Relaxed structures: La3In2

In La3In2, a fraction x of the In atoms was replaced by Tl. Every composition used one cell of 10 atoms with 4 of these sites, and the atoms and the lattice relaxed.

La3In2 (Immm), relaxed in r2SCAN (our DFT code):
{"group": "Immm", "cell": {"a": 5.327, "b": 7.407, "c": 8.193}, "sites": [["In", "4h", 0, 0.1997, 0.5], ["La", "2a", 0, 0, 0], ["La", "4j", 0, 0.5, 0.1918]]}

La3In2 (Immm), relaxed in mBEEF (VASP):
{"group": "Immm", "cell": {"a": 5.298, "b": 7.318, "c": 8.195}, "sites": [["In", "4h", 0, 0.2028, 0.5], ["La", "2a", 0, 0, 0], ["La", "4j", 0, 0.5, 0.1885]]}

La3In2 (Immm), relaxed in HSE06 (our DFT code):
{"group": "Immm", "cell": {"a": 5.288, "b": 7.349, "c": 8.411}, "sites": [["In", "4h", 0, 0.2023, 0.5], ["La", "2a", 0, 0, 0], ["La", "4j", 0, 0.5, 0.1903]]}

La3In2 (Immm), relaxed in rev-vdW-DF2 (CP2K):
{"group": "Immm", "cell": {"a": 5.236, "b": 7.365, "c": 8.48}, "sites": [["In", "4h", 0, 0.2039, 0.5], ["La", "2a", 0, 0, 0], ["La", "4j", 0, 0.5, 0.1935]]}

La6TlIn3 (Pmm2), relaxed in PBEsol (our DFT code):
{"group": "Pmm2", "cell": {"a": 5.25, "b": 7.936, "c": 7.364}, "sites": [["In", "1b", 0, 0.5, 0.7993], ["In", "1c", 0.5, 0, 0.2997], ["In", "1c", 0.5, 0, 0.6983], ["La", "1a", 0, 0, 0.9939], ["La", "1d", 0.5, 0.5, 0.5096], ["La", "2g", 0, 0.1918, 0.4972], ["La", "2h", 0.5, 0.3074, 0.0012], ["Tl", "1b", 0, 0.5, 0.2024]]}

La3TlIn (Imm2), relaxed in r2SCAN (our DFT code) (doubtful: two programs disagree under PBEsol):
{"group": "Imm2", "cell": {"a": 5.258, "b": 8.416, "c": 7.395}, "sites": [["In", "2b", 0, 0.5, 0.2054], ["La", "2a", 0, 0, 0.9985], ["La", "4d", 0, 0.1891, 0.5012], ["Tl", "2b", 0, 0.5, 0.7938]]}

La3TlIn (Imm2), relaxed in PBEsol (our DFT code) (doubtful: two programs disagree under PBEsol):
{"group": "Imm2", "cell": {"a": 5.229, "b": 8.017, "c": 7.359}, "sites": [["In", "2b", 0, 0.5, 0.2033], ["La", "2a", 0, 0, 0.997], ["La", "4d", 0, 0.1905, 0.5014], ["Tl", "2b", 0, 0.5, 0.7969]]}

La3TlIn (Imm2), relaxed in mBEEF (VASP):
{"group": "Imm2", "cell": {"a": 5.241, "b": 8.359, "c": 7.333}, "sites": [["In", "2b", 0, 0.5, 0.2062], ["La", "2a", 0, 0, 0.9986], ["La", "4d", 0, 0.1868, 0.501], ["Tl", "2b", 0, 0.5, 0.7932]]}

La3TlIn (Imm2), relaxed in HSE06 (our DFT code):
{"group": "Imm2", "cell": {"a": 5.218, "b": 8.647, "c": 7.341}, "sites": [["In", "2b", 0, 0.5, 0.207], ["La", "2a", 0, 0, 0.999], ["La", "4d", 0, 0.1889, 0.501], ["Tl", "2b", 0, 0.5, 0.7921]]}

La3TlIn (Imm2), relaxed in rev-vdW-DF2 (CP2K):
{"group": "Imm2", "cell": {"a": 5.191, "b": 8.654, "c": 7.378}, "sites": [["In", "2b", 0, 0.5, 0.2082], ["La", "2a", 0, 0, 0.9974], ["La", "4d", 0, 0.1925, 0.5013], ["Tl", "2b", 0, 0.5, 0.7917]]}

La6Tl3In (Pmm2), relaxed in PBEsol (our DFT code):
{"group": "Pmm2", "cell": {"a": 5.199, "b": 8.125, "c": 7.359}, "sites": [["In", "1c", 0.5, 0, 0.2956], ["La", "1a", 0, 0, 0.0059], ["La", "1d", 0.5, 0.5, 0.4965], ["La", "2g", 0, 0.1879, 0.5004], ["La", "2h", 0.5, 0.311, 0.9983], ["Tl", "1b", 0, 0.5, 0.2071], ["Tl", "1b", 0, 0.5, 0.7912], ["Tl", "1c", 0.5, 0, 0.7061]]}

La3Tl2 (Immm), relaxed in r2SCAN (our DFT code):
{"group": "Immm", "cell": {"a": 5.169, "b": 7.411, "c": 8.664}, "sites": [["La", "2a", 0, 0, 0], ["La", "4j", 0, 0.5, 0.1858], ["Tl", "4h", 0, 0.2125, 0.5]]}

La3Tl2 (Immm), relaxed in PBEsol (our DFT code):
{"group": "Immm", "cell": {"a": 5.158, "b": 7.363, "c": 8.254}, "sites": [["La", "2a", 0, 0, 0], ["La", "4j", 0, 0.5, 0.1863], ["Tl", "4h", 0, 0.2103, 0.5]]}

La3Tl2 (Immm), relaxed in HSE06 (our DFT code):
{"group": "Immm", "cell": {"a": 5.149, "b": 7.367, "c": 8.829}, "sites": [["La", "2a", 0, 0, 0], ["La", "4j", 0, 0.5, 0.1869], ["Tl", "4h", 0, 0.2125, 0.5]]}

La3Tl2 (Immm), relaxed in rev-vdW-DF2 (CP2K):
{"group": "Immm", "cell": {"a": 5.142, "b": 7.417, "c": 8.808}, "sites": [["La", "2a", 0, 0, 0], ["La", "4j", 0, 0.5, 0.191], ["Tl", "4h", 0, 0.2129, 0.5]]}
